Crystal record: NbZrW2N4 (P-6m2)

NbZrW2N4 was derived from NbVW2N4 (P-6m2; itself made from NbN by substitution) by replacing V by Zr.

How was it computed?
We optimised the atoms and lattice with plane-wave PBEsol, keeping the symmetry. For comparison we relaxed it with the machine-learned potential SevenNet-0.

Computing times, on virtual CPUs of a shared Intel Xeon (Granite Rapids) server
Method | k-points | One run
PBEsol | 14×14×3 | 49 s on 1 CPU
r2SCAN | 14×14×3 | 30 s on 1 CPU
SevenNet-0 | n/a | under 1 s on 1 CPU
One run is the wall time to compute the 8-atom cell from scratch, at fixed geometry with those k-points, plus any analysis of its bands, orbitals and charges, which differs between methods.

The resistivity is only the part that phonons cause in a perfect, ordered crystal, by the Boltzmann equation with harmonic phonons and no thermal expansion. In tests, half of 39 compounds measured 1.2 to 2 times PBEsol's, in part from their defects. A third measured more, carbides often several times as much, and a few somewhat less. Spin-orbit coupling is left out, and can matter with W: in tests with Ta, W, Re, Ir and Pt, leaving it out put the resistivity 4 to 36% low. The mean over directions is the inverse of the mean conductivity, and is near a polycrystal's value.

Where are the atoms?
The crystal is hexagonal (P-6m2). Its primitive cell in fractional coordinates:
a, b, c = 2.937, 2.937, 11.221 Å; α, β, γ = 90°, 90°, 120°
N 0 0 0.8587
N 0 0 0.6258
N 0 0 0.3742
N 0 0 0.1413
Zr 0.6667 0.3333 0
Nb 0.6667 0.3333 0.5
W 0.3333 0.6667 0.7472
W 0.3333 0.6667 0.2528

What does the calculation predict?
Property | Method and value
Formation energy (eV/atom) | PBEsol gives −0.861, SevenNet-0 gives −0.705
Volume per atom (Å³) | PBEsol gives 10.48, SevenNet-0 gives 10.62
Resistivity from phonons at 300 K (mean over directions), in μΩ cm | PBEsol gives 37.5
Bulk modulus (GPa) | PBEsol gives 339

It has no band gap in PBEsol, and the states at the Fermi level are mainly W d and Nb d.

What is known of its stability?
At 0 K, PBEsol finds no imaginary vibration in a supercell of 144 atoms, though SevenNet-0 finds it unstable, with imaginary vibration at the zone centre (down to 27i cm⁻¹).